Relaxed structures: YRuZn2

In YRuZn2, one Zn atom in 16 was replaced by Al, Ga or Hg. All runs used one cell of 32 atoms, in which the atoms and the lattice relaxed.

YRuZn2 (I4/mmm), relaxed in PBEsol:
{"group": "I4/mmm", "cell": {"a": 4.017, "c": 8.098}, "sites": [["Ru", "2b", 0, 0, 0.5], ["Y", "2a", 0, 0, 0], ["Zn", "4d", 0, 0.5, 0.25]]}

YRuZn2 (I4/mmm), relaxed in r2SCAN+SOC:
{"group": "I4/mmm", "cell": {"a": 4.043, "c": 8.192}, "sites": [["Ru", "2b", 0, 0, 0.5], ["Y", "2a", 0, 0, 0], ["Zn", "4d", 0, 0.5, 0.25]]}

YRuZn2 (I4/mmm), relaxed in HSE12s:
{"group": "I4/mmm", "cell": {"a": 3.999, "c": 8.474}, "sites": [["Ru", "2b", 0, 0, 0.5], ["Y", "2a", 0, 0, 0], ["Zn", "4d", 0, 0.5, 0.25]]}

YRuZn2 (I4/mmm), relaxed in HSE06:
{"group": "I4/mmm", "cell": {"a": 4.01, "c": 8.407}, "sites": [["Ru", "2b", 0, 0, 0.5], ["Y", "2a", 0, 0, 0], ["Zn", "4d", 0, 0.5, 0.25]]}

Al substituting for Zn in YRuZn2 (I4/mmm), 1 in 16, relaxed in r2SCAN:
{"group": "P-4m2", "cell": {"a": 8.111, "c": 8.181}, "sites": [["Al", "1d", 0, 0, 0.5], ["Ru", "4j", 0, 0.2417, 0.7423], ["Ru", "4k", 0.2526, 0.5, 0.2486], ["Y", "4j", 0, 0.2575, 0.2464], ["Y", "4k", 0.249, 0.5, 0.748], ["Zn", "1a", 0, 0, 0], ["Zn", "1b", 0.5, 0.5, 0], ["Zn", "1c", 0.5, 0.5, 0.5], ["Zn", "2g", 0, 0.5, 0.5007], ["Zn", "2g", 0, 0.5, 0.9943], ["Zn", "4h", 0.2519, 0.2519, 0], ["Zn", "4i", 0.2484, 0.2484, 0.5]]}

Al substituting for Zn in YRuZn2 (I4/mmm), 1 in 16, relaxed in PBEsol:
{"group": "P-4m2", "cell": {"a": 8.059, "c": 8.085}, "sites": [["Al", "1d", 0, 0, 0.5], ["Ru", "4j", 0, 0.2424, 0.7428], ["Ru", "4k", 0.2524, 0.5, 0.2486], ["Y", "4j", 0, 0.2573, 0.247], ["Y", "4k", 0.2493, 0.5, 0.7488], ["Zn", "1a", 0, 0, 0], ["Zn", "1b", 0.5, 0.5, 0], ["Zn", "1c", 0.5, 0.5, 0.5], ["Zn", "2g", 0, 0.5, 0.5014], ["Zn", "2g", 0, 0.5, 0.9948], ["Zn", "4h", 0.2511, 0.2511, 0], ["Zn", "4i", 0.2494, 0.2494, 0.5]]}

Al substituting for Zn in YRuZn2 (I4/mmm), 1 in 16, relaxed in r2SCAN+SOC:
{"group": "P-4m2", "cell": {"a": 8.111, "c": 8.18}, "sites": [["Al", "1d", 0, 0, 0.5], ["Ru", "4j", 0, 0.2417, 0.7423], ["Ru", "4k", 0.2527, 0.5, 0.2486], ["Y", "4j", 0, 0.2575, 0.2463], ["Y", "4k", 0.2491, 0.5, 0.748], ["Zn", "1a", 0, 0, 0], ["Zn", "1b", 0.5, 0.5, 0], ["Zn", "1c", 0.5, 0.5, 0.5], ["Zn", "2g", 0, 0.5, 0.5007], ["Zn", "2g", 0, 0.5, 0.9943], ["Zn", "4h", 0.2519, 0.2519, 0], ["Zn", "4i", 0.2484, 0.2484, 0.5]]}

Al substituting for Zn in YRuZn2 (I4/mmm), 1 in 16, relaxed in HSE06:
{"group": "P-4m2", "cell": {"a": 8.041, "c": 8.395}, "sites": [["Al", "1d", 0, 0, 0.5], ["Ru", "4j", 0, 0.2396, 0.7416], ["Ru", "4k", 0.2534, 0.5, 0.2486], ["Y", "4j", 0, 0.2579, 0.2479], ["Y", "4k", 0.2478, 0.5, 0.7485], ["Zn", "1a", 0, 0, 0], ["Zn", "1b", 0.5, 0.5, 0], ["Zn", "1c", 0.5, 0.5, 0.5], ["Zn", "2g", 0, 0.5, 0.5015], ["Zn", "2g", 0, 0.5, 0.9955], ["Zn", "4h", 0.2512, 0.2512, 0], ["Zn", "4i", 0.2492, 0.2492, 0.5]]}

Ga substituting for Zn in YRuZn2 (I4/mmm), 1 in 16, relaxed in r2SCAN:
{"group": "P-4m2", "cell": {"a": 8.109, "c": 8.171}, "sites": [["Ga", "1d", 0, 0, 0.5], ["Ru", "4j", 0, 0.2445, 0.7444], ["Ru", "4k", 0.2514, 0.5, 0.249], ["Y", "4j", 0, 0.2543, 0.2498], ["Y", "4k", 0.2487, 0.5, 0.7506], ["Zn", "1a", 0, 0, 0], ["Zn", "1b", 0.5, 0.5, 0], ["Zn", "1c", 0.5, 0.5, 0.5], ["Zn", "2g", 0, 0.5, 0.5019], ["Zn", "2g", 0, 0.5, 0.998], ["Zn", "4h", 0.2497, 0.2497, 0], ["Zn", "4i", 0.2523, 0.2523, 0.5]]}

Ga substituting for Zn in YRuZn2 (I4/mmm), 1 in 16, relaxed in PBEsol:
{"group": "P-4m2", "cell": {"a": 8.054, "c": 8.08}, "sites": [["Ga", "1d", 0, 0, 0.5], ["Ru", "4j", 0, 0.2449, 0.7446], ["Ru", "4k", 0.2513, 0.5, 0.2489], ["Y", "4j", 0, 0.2542, 0.2499], ["Y", "4k", 0.249, 0.5, 0.7508], ["Zn", "1a", 0, 0, 0], ["Zn", "1b", 0.5, 0.5, 0], ["Zn", "1c", 0.5, 0.5, 0.5], ["Zn", "2g", 0, 0.5, 0.502], ["Zn", "2g", 0, 0.5, 0.998], ["Zn", "4h", 0.2495, 0.2495, 0], ["Zn", "4i", 0.2525, 0.2525, 0.5]]}

Ga substituting for Zn in YRuZn2 (I4/mmm), 1 in 16, relaxed in r2SCAN+SOC:
{"group": "P-4m2", "cell": {"a": 8.11, "c": 8.169}, "sites": [["Ga", "1d", 0, 0, 0.5], ["Ru", "4j", 0, 0.2446, 0.7444], ["Ru", "4k", 0.2514, 0.5, 0.2489], ["Y", "4j", 0, 0.2543, 0.2498], ["Y", "4k", 0.2488, 0.5, 0.7506], ["Zn", "1a", 0, 0, 0], ["Zn", "1b", 0.5, 0.5, 0], ["Zn", "1c", 0.5, 0.5, 0.5], ["Zn", "2g", 0, 0.5, 0.5018], ["Zn", "2g", 0, 0.5, 0.9981], ["Zn", "4h", 0.2497, 0.2497, 0], ["Zn", "4i", 0.2523, 0.2523, 0.5]]}

Ga substituting for Zn in YRuZn2 (I4/mmm), 1 in 16, relaxed in HSE06:
{"group": "P-4m2", "cell": {"a": 8.041, "c": 8.382}, "sites": [["Ga", "1d", 0, 0, 0.5], ["Ru", "4j", 0, 0.2424, 0.7439], ["Ru", "4k", 0.2522, 0.5, 0.249], ["Y", "4j", 0, 0.255, 0.2502], ["Y", "4k", 0.2475, 0.5, 0.7503], ["Zn", "1a", 0, 0, 0], ["Zn", "1b", 0.5, 0.5, 0], ["Zn", "1c", 0.5, 0.5, 0.5], ["Zn", "2g", 0, 0.5, 0.5019], ["Zn", "2g", 0, 0.5, 0.9981], ["Zn", "4h", 0.2498, 0.2498, 0], ["Zn", "4i", 0.2519, 0.2519, 0.5]]}

Hg substituting for Zn in YRuZn2 (I4/mmm), 1 in 16, relaxed in r2SCAN:
{"group": "P-4m2", "cell": {"a": 8.087, "c": 8.301}, "sites": [["Hg", "1d", 0, 0, 0.5], ["Ru", "4j", 0, 0.2547, 0.7617], ["Ru", "4k", 0.2506, 0.5, 0.2525], ["Y", "4j", 0, 0.2526, 0.2448], ["Y", "4k", 0.2505, 0.5, 0.7511], ["Zn", "1a", 0, 0, 0], ["Zn", "1b", 0.5, 0.5, 0], ["Zn", "1c", 0.5, 0.5, 0.5], ["Zn", "2g", 0, 0.5, 0.5006], ["Zn", "2g", 0, 0.5, 0.9982], ["Zn", "4h", 0.2515, 0.2515, 0], ["Zn", "4i", 0.2533, 0.2533, 0.5]]}

Hg substituting for Zn in YRuZn2 (I4/mmm), 1 in 16, relaxed in PBEsol:
{"group": "P-4m2", "cell": {"a": 8.037, "c": 8.196}, "sites": [["Hg", "1d", 0, 0, 0.5], ["Ru", "4j", 0, 0.2546, 0.7611], ["Ru", "4k", 0.2507, 0.5, 0.2525], ["Y", "4j", 0, 0.2527, 0.2446], ["Y", "4k", 0.2504, 0.5, 0.7505], ["Zn", "1a", 0, 0, 0], ["Zn", "1b", 0.5, 0.5, 0], ["Zn", "1c", 0.5, 0.5, 0.5], ["Zn", "2g", 0, 0.5, 0.5003], ["Zn", "2g", 0, 0.5, 0.998], ["Zn", "4h", 0.252, 0.252, 0], ["Zn", "4i", 0.2526, 0.2526, 0.5]]}

Hg substituting for Zn in YRuZn2 (I4/mmm), 1 in 16, relaxed in r2SCAN+SOC:
{"group": "P-4m2", "cell": {"a": 8.088, "c": 8.293}, "sites": [["Hg", "1d", 0, 0, 0.5], ["Ru", "4j", 0, 0.2547, 0.7616], ["Ru", "4k", 0.2504, 0.5, 0.2529], ["Y", "4j", 0, 0.2523, 0.2448], ["Y", "4k", 0.2506, 0.5, 0.7508], ["Zn", "1a", 0, 0, 0], ["Zn", "1b", 0.5, 0.5, 0], ["Zn", "1c", 0.5, 0.5, 0.5], ["Zn", "2g", 0, 0.5, 0.5005], ["Zn", "2g", 0, 0.5, 0.9981], ["Zn", "4h", 0.2517, 0.2517, 0], ["Zn", "4i", 0.2529, 0.2529, 0.5]]}

Hg substituting for Zn in YRuZn2 (I4/mmm), 1 in 16, relaxed in HSE12s:
{"group": "P-4m2", "cell": {"a": 8.005, "c": 8.557}, "sites": [["Hg", "1d", 0, 0, 0.5], ["Ru", "4j", 0, 0.2542, 0.7596], ["Ru", "4k", 0.2504, 0.5, 0.2517], ["Y", "4j", 0, 0.2521, 0.2457], ["Y", "4k", 0.2505, 0.5, 0.7516], ["Zn", "1a", 0, 0, 0], ["Zn", "1b", 0.5, 0.5, 0], ["Zn", "1c", 0.5, 0.5, 0.5], ["Zn", "2g", 0, 0.5, 0.5007], ["Zn", "2g", 0, 0.5, 0.9985], ["Zn", "4h", 0.2508, 0.2508, 0], ["Zn", "4i", 0.2532, 0.2532, 0.5]]}

Hg substituting for Zn in YRuZn2 (I4/mmm), 1 in 16, relaxed in HSE06:
{"group": "P-4m2", "cell": {"a": 8.026, "c": 8.493}, "sites": [["Hg", "1d", 0, 0, 0.5], ["Ru", "4j", 0, 0.2543, 0.7597], ["Ru", "4k", 0.2505, 0.5, 0.2519], ["Y", "4j", 0, 0.2522, 0.2456], ["Y", "4k", 0.2505, 0.5, 0.7515], ["Zn", "1a", 0, 0, 0], ["Zn", "1b", 0.5, 0.5, 0], ["Zn", "1c", 0.5, 0.5, 0.5], ["Zn", "2g", 0, 0.5, 0.5007], ["Zn", "2g", 0, 0.5, 0.9984], ["Zn", "4h", 0.2509, 0.2509, 0], ["Zn", "4i", 0.2532, 0.2532, 0.5]]}
